ScAu6Zn (Cm)

This crystal was built from TiPd6Zn (P4/mmm) by replacing Pd by Au, then replacing Ti by Sc, then rearranging the Sc and Zn atoms into a pattern of space group Cm.

How was it computed?
We optimised the atoms and lattice with plane-wave PBEsol in our DFT code, keeping the symmetry. We then ran the hybrid HSE06 (our DFT code) on the result.

Computing times, on virtual CPUs of a shared AMD EPYC server
Method | k-points | One run
PBEsol (our DFT code) | 5×5×4 | 4.4 min on 2 CPUs
r2SCAN (GPAW) | 5×5×4 | not given
HSE06 (our DFT code) | 5×5×4 | 2.8 min on 16 CPUs
HSE12s (our DFT code) | 5×5×4 | 2.9 min on 16 CPUs
One run is the wall time to compute the 24-atom cell from scratch, at fixed geometry with those k-points, plus any analysis of its bands, orbitals and charges, which differs between methods.

HSE06 tends to make a metal's bands too wide and its moments too large, so a GGA is often nearer to measurement. The density of states is a broadened average over interpolated bands, and can be 20% or more from the value at the Fermi level itself. The k-mesh alone can make changes of about 3% in the density of states, so its trend here is hardly resolved.

What does the calculation predict?
Formation energy (eV/atom): PBEsol gives −0.328
Volume per atom (Å³): PBEsol gives 16.96
Density of states within 0.4 eV of E_F (states/eV per atom): PBEsol gives 0.49, HSE06 gives 0.35

It has no band gap in PBEsol. It has none in HSE06 or HSE12s either.

What is known of its stability?
At 0 K, the machine-learned potential MACE-MPA-0 finds no imaginary vibration at the zone centre.

Where are the atoms?
The crystal is monoclinic, Cm (No. 8), with a = 11.564 Å, b = 8.138 Å, c = 9.170 Å, β = 109.4°. Its sites are Sc 2a (0.0010, 0, 0.998), 2a (0.3337, 0, 0.335), 2a (0.4951, 0, 0.000); Zn 2a (0.6635, 0, 0.665), 2a (0.1696, 0, 0.664), 2a (0.8355, 0, 0.337); Au 4b (0.0821, 0.253, 0.835), 4b (0.4156, 0.253, 0.168), 4b (0.2524, 0.255, 0.498), 2a (0.2483, 0, 0.997), 2a (0.5826, 0, 0.335), 2a (0.9219, 0, 0.665), 2a (0.4142, 0, 0.666), 2a (0.7501, 0, 0.000), 2a (0.0837, 0, 0.337), 4b (0.3291, 0.253, 0.828), 4b (0.1671, 0.253, 0.169), 4b (0.0041, 0.250, 0.504).